Computed properties of Ru5Ni2Si2Ge2 (P3m1)

This crystal was derived from Co5Ni2Si2Ge2 (P3m1; itself made from Co7Ge4 by substitution) by replacing Co by Ru.

How was it computed?
The geometry is from r2SCAN (VASP, 500 eV cutoff) under symmetry constraints. Values from PBEsol (VASP) and the machine-learned potential MACE-MPA-0 follow a separate relaxation.

Computing times, on virtual CPUs of a shared Intel Xeon server
Method | k-points | One run
r2SCAN (VASP) | 10×10×4 | 2.9 min on 12 CPUs
PBEsol (VASP) | 10×10×4 | 1.9 min on 6 CPUs
revTPSS (VASP) | 10×10×4 | 7 min on 6 CPUs
MACE-MPA-0 | n/a | under 1 s on 1 CPU
One run is the wall time to compute the 11-atom cell from scratch, at fixed geometry with those k-points, plus any analysis of its bands, orbitals and charges, which differs between methods.

The properties listed below are for a state with no moment on Ni. The density of states is a broadened average over interpolated bands, and can be 20% or more from the value at the Fermi level itself.

Where are the atoms?
{"space_group": "P3m1 (No. 156)", "abc_angstrom": [4.084, 4.084, 10.272], "angles": [90, 90, 120], "sites": [["Si", "1c", 0.6667, 0.3333, 0.7806], ["Si", "1c", 0.6667, 0.3333, 0.2775], ["Ru", "1a", 0, 0, 0.8756], ["Ru", "1a", 0, 0, 0.3725], ["Ru", "1c", 0.6667, 0.3333, 0.54], ["Ru", "1b", 0.3333, 0.6667, 0.7297], ["Ru", "1b", 0.3333, 0.6667, 0.2167], ["Ni", "1a", 0, 0, 0.1171], ["Ni", "1a", 0, 0, 0.6307], ["Ge", "1b", 0.3333, 0.6667, 0.9824], ["Ge", "1b", 0.3333, 0.6667, 0.4772]]}

What does the calculation predict?
Property | r2SCAN | PBEsol | MACE-MPA-0
Formation energy (eV/atom) | −0.214 | −0.244 | −0.235
Volume per atom (Å³) | 13.49 | 13.34 | 13.71
Bulk modulus (GPa) | n/a | n/a | 221
Density of states within 0.4 eV of E_F (states/eV per atom) | 0.72 | 0.80 | n/a

It has no band gap in r2SCAN, and the states at the Fermi level are mainly Ru d and Ni d.

What is known of its stability?
At 0 K, MACE-MPA-0 finds no imaginary vibration in a supercell of 44 atoms.